Trigonal Cd2HgZn3Se3Te3 from first principles

This crystal was built from HgZnSeTe (P3m1; itself made from ZnTe by substitution) by replacing 66.7% of the Hg by Cd in an ordered pattern.

How was it computed?
We optimised the atoms and lattice with plane-wave PBEsol in VASP, keeping the symmetry. We then ran the hybrid PBE0 (VASP) on the result. For comparison we relaxed it with the machine-learned potential PET-OMAD-S+D3(BJ).

Computing times, on virtual CPUs of a shared server
Method | k-points | Work | Runs | Total CPU time
PBEsol (VASP) | 4×4×4 | 4 cells of 12 atoms, relaxed, with phonons | 93 | 6.5 h
PBE0 (VASP) | 2×2×2 | 4 cells of 12 atoms, fixed geometry | 4 | 66 min
PET-OMAD-S+D3(BJ) | n/a | 4 cells of 12 atoms, relaxed, some with phonons and elastic constants | 118 | 2.4 min
This crystal was computed as one of a series. A total includes any relaxation, mostly from another method's geometry, and further runs for band edges, spin states, other properties or references, whose cells and meshes can differ.

Spin-orbit coupling is left out of the properties listed below, though the crystal holds Hg and Te.

What does the calculation predict?
Method | Band gap (eV) | Formation energy (eV/atom) | Volume per atom (Å³) | Bulk modulus (GPa)
PBEsol | 0.00 | −0.376 | 28.14 | n/a
PBE0 | 1.34 | n/a | n/a | n/a
PET-OMAD-S+D3(BJ) | n/a | −0.297 | 27.13 | 52

It has no band gap in PBEsol.

What is known of its stability?
At 0 K, PBEsol finds no imaginary vibration at the zone centre.

Where are the atoms?
Trigonal, P31m (No. 157), with a = 7.390 Å, c = 7.141 Å
Zn 3c (0, 0.3333, 0.984)
Se 2b (1/3, 2/3, 0.890), 1a (0, 0, 0.891)
Te 3c (0, 0.3354, 0.352)
Cd 2b (1/3, 2/3, 0.524)
Hg 1a (0, 0, 0.522)

Zn has 3 Se at 2.55 and 1 Te at 2.63 Å; Cd has 1 Se at 2.62 and 3 Te at 2.75 Å; Hg has 1 Se at 2.64 and 3 Te at 2.76 Å.